Relaxed structures: Li3Ag

Films of Li3Ag with (0001) faces were cut to different thicknesses. Each has the bulk's composition, and bare surfaces. The in-plane lattice was held at the bulk's, and all atoms relaxed.

The (0001) surface of Li3Ag (P63/mmc), 4.6 Å film, relaxed in PBEsol (VASP):
8
Lattice="5.7058 0 0 -2.8529 4.9414 0 0 0 15.3206" pbc="T T F"
Li 0 1.638 6.471
Li -1.434 4.122 6.471
Li 1.434 4.122 6.471
Ag 2.853 1.647 6.808
Ag 0 3.294 8.513
Li 1.419 0.819 8.85
Li 4.287 0.819 8.85
Li 2.853 3.303 8.85

The (0001) surface of Li3Ag (P63/mmc), 7.0 Å film, relaxed in PBEsol (VASP):
12
Lattice="5.7058 0 0 -2.8529 4.9414 0 0 0 17.6412" pbc="T T F"
Li 0 1.665 6.543
Li -1.411 4.109 6.543
Li 1.411 4.109 6.543
Ag 2.853 1.647 6.706
Li 1.445 0.834 8.821
Li 4.261 0.834 8.821
Ag 0 3.294 8.821
Li 2.853 3.273 8.821
Ag 2.853 1.647 10.935
Li 0 1.665 11.098
Li -1.411 4.109 11.098
Li 1.411 4.109 11.098

The (0001) surface of Li3Ag (P63/mmc), 9.3 Å film, relaxed in PBEsol (VASP):
16
Lattice="5.7058 0 0 -2.8529 4.9414 0 0 0 19.9618" pbc="T T F"
Li 0 1.662 6.551
Li -1.414 4.111 6.551
Li 1.414 4.111 6.551
Ag 2.853 1.647 6.701
Ag 0 3.294 8.795
Li 1.468 0.848 8.86
Li 4.237 0.848 8.86
Li 2.853 3.246 8.86
Li 0 1.696 11.102
Li -1.385 4.094 11.102
Li 1.385 4.094 11.102
Ag 2.853 1.647 11.167
Ag 0 3.294 13.261
Li 1.439 0.831 13.411
Li 4.267 0.831 13.411
Li 2.853 3.28 13.411

The (0001) surface of Li3Ag (P63/mmc), 11.6 Å film, relaxed in PBEsol (VASP):
20
Lattice="5.7058 0 0 -2.8529 4.9414 0 0 0 22.2824" pbc="T T F"
Li 0 1.66 6.542
Li -1.415 4.111 6.542
Li 1.415 4.111 6.542
Ag 2.853 1.647 6.714
Ag 0 3.294 8.78
Li 1.461 0.844 8.863
Li 4.244 0.844 8.863
Li 2.853 3.254 8.863
Ag 2.853 1.647 11.141
Li 0 1.716 11.141
Li -1.367 4.083 11.141
Li 1.367 4.083 11.141
Li 1.461 0.844 13.419
Li 4.244 0.844 13.419
Li 2.853 3.254 13.419
Ag 0 3.294 13.502
Ag 2.853 1.647 15.568
Li 0 1.66 15.741
Li -1.415 4.111 15.741
Li 1.415 4.111 15.741
